Relaxed structures: LiNbO3

Biaxial strain was applied to LiNbO3 in the (0001) plane. Positive strain is tensile. The atoms and the rest of the lattice relaxed, so that the only stress is the imposed one.

LiNbO3 (R-3c), +0.5% biaxial strain in the (0001) plane, relaxed in PBE (VASP):
{"group": "R-3c", "cell": {"a": 5.248, "c": 13.733}, "sites": [["Li", "6a", 0, 0, 0.25], ["Nb", "6b", 0, 0, 0], ["O", "18e", 0, 0.3821, 0.75]]}

LiNbO3 (R-3c), +1% biaxial strain in the (0001) plane, relaxed in PBE (VASP):
{"group": "R-3c", "cell": {"a": 5.274, "c": 13.685}, "sites": [["Li", "6a", 0, 0, 0.25], ["Nb", "6b", 0, 0, 0], ["O", "18e", 0, 0.3836, 0.75]]}

LiNbO3 (R-3c), +1.5% biaxial strain in the (0001) plane, relaxed in PBE (VASP):
{"group": "R-3c", "cell": {"a": 5.3, "c": 13.638}, "sites": [["Li", "6a", 0, 0, 0.25], ["Nb", "6b", 0, 0, 0], ["O", "18e", 0, 0.3853, 0.25]]}

LiNbO3 (R-3c), +1.5% biaxial strain in the (0001) plane, other dimensions held, relaxed in PBE (VASP):
{"group": "R-3c", "cell": {"a": 5.3, "c": 13.783}, "sites": [["Li", "6a", 0, 0, 0.25], ["Nb", "6b", 0, 0, 0], ["O", "18e", 0, 0.3868, 0.25]]}
